Relaxed structures: YRhNiB2C

One point defect at a time was put into YRhNiB2C: Rh-on-Ni antisite; C interstitial. The perfect cell has 30 atoms. Its lattice was held, and the atoms relaxed.

YRhNiB2C (I-4m2), relaxed in PBEsol:
{"group": "I-4m2", "cell": {"a": 3.589, "c": 10.496}, "sites": [["B", "4e", 0, 0, 0.3569], ["C", "2b", 0, 0, 0.5], ["Ni", "2d", 0, 0.5, 0.75], ["Rh", "2c", 0, 0.5, 0.25], ["Y", "2a", 0, 0, 0]]}

A neutral Rh-on-Ni antisite in YRhNiB2C (I-4m2), 30-atom cell, relaxed in r2SCAN:
{"group": "I-4", "cell": {"a": 8.069, "c": 10.553}, "sites": [["B", "4e", 0, 0, 0.3588], ["B", "8g", 0.0976, 0.6999, 0.1412], ["B", "8g", 0.1029, 0.7017, 0.8567], ["C", "2b", 0, 0, 0.5], ["C", "8g", 0.1016, 0.7019, 0.9995], ["Ni", "8g", 0.1038, 0.2029, 0.2501], ["Rh", "2c", 0, 0.5, 0.25], ["Rh", "2d", 0, 0.5, 0.75], ["Rh", "8g", 0.1007, 0.1904, 0.7504], ["Y", "2a", 0, 0, 0], ["Y", "8g", 0.099, 0.6992, 0.5011]]}

A neutral Rh-on-Ni antisite in YRhNiB2C (I-4m2), 30-atom cell, relaxed in PBEsol:
{"group": "I-4", "cell": {"a": 8.026, "c": 10.496}, "sites": [["B", "4e", 0, 0, 0.358], ["B", "8g", 0.0975, 0.6998, 0.142], ["B", "8g", 0.103, 0.702, 0.8561], ["C", "2b", 0, 0, 0.5], ["C", "8g", 0.1016, 0.702, 0.9996], ["Ni", "8g", 0.1034, 0.2027, 0.2503], ["Rh", "2c", 0, 0.5, 0.25], ["Rh", "2d", 0, 0.5, 0.75], ["Rh", "8g", 0.1008, 0.191, 0.7505], ["Y", "2a", 0, 0, 0], ["Y", "8g", 0.0989, 0.6992, 0.5012]]}

A neutral C interstitial in YRhNiB2C (I-4m2), 30-atom cell, relaxed in r2SCAN:
31
Lattice="-1.8043 5.413 5.2766 -5.413 -1.8043 -5.2766 -5.413 -1.8043 5.2766" pbc="T T T"
Ni -7.271 -1.842 -2.576
Rh -5.335 0.011 -2.531
C -9.093 -1.828 -0.014
Y -7.276 0 0.017
Y -3.684 0.002 -0.002
Y -0.054 -0.015 -0.011
C -5.459 1.828 -0.014
B -1.863 1.804 1.294
B -9.051 -1.806 1.464
B -5.482 -1.794 1.505
B -9.07 1.794 1.505
B -5.501 1.806 1.464
Rh -7.286 -1.818 2.62
Ni -9.048 0.017 2.604
Ni -5.504 -0.017 2.604
Rh -7.265 1.818 2.62
Ni -5.471 3.609 2.638
Rh -3.803 1.793 2.746
C -1.863 1.804 2.81
B -7.276 0 3.67
B -3.775 -0.076 3.79
B -10.777 0.076 3.79
B -7.18 3.547 3.817
B -3.762 3.67 3.817
C -7.276 0 5.16
Y -9.085 1.819 5.266
Y -5.454 1.802 5.275
C -7.268 3.583 5.292
C -3.675 3.634 5.292
Rh -5.471 3.609 7.9
Ni -7.28 1.842 7.977

A neutral C interstitial in YRhNiB2C (I-4m2), 30-atom cell, relaxed in PBEsol:
31
Lattice="-1.7946 5.3838 5.2479 -5.3838 -1.7946 -5.2479 -5.3838 -1.7946 5.2479" pbc="T T T"
Ni -7.23 -1.831 -2.572
Rh -5.314 0.011 -2.529
C -9.039 -1.816 -0.022
Y -7.236 0 0.037
Y -3.659 0.005 0
Y -0.055 -0.01 -0.011
C -5.434 1.816 -0.022
B -1.852 1.795 1.32
B -9.002 -1.797 1.455
B -5.454 -1.787 1.5
B -9.018 1.787 1.5
B -5.47 1.797 1.455
Rh -7.248 -1.806 2.608
Ni -9.001 0.015 2.588
Ni -5.471 -0.015 2.588
Rh -7.225 1.806 2.608
Ni -5.442 3.589 2.609
Rh -3.774 1.784 2.719
C -1.852 1.795 2.86
B -7.236 0 3.654
B -3.746 -0.074 3.754
B -10.727 0.074 3.754
B -7.143 3.533 3.785
B -3.74 3.645 3.785
C -7.236 0 5.144
Y -9.034 1.804 5.237
Y -5.429 1.789 5.248
C -7.227 3.569 5.26
C -3.656 3.61 5.26
Rh -5.442 3.589 7.848
Ni -7.242 1.831 7.924
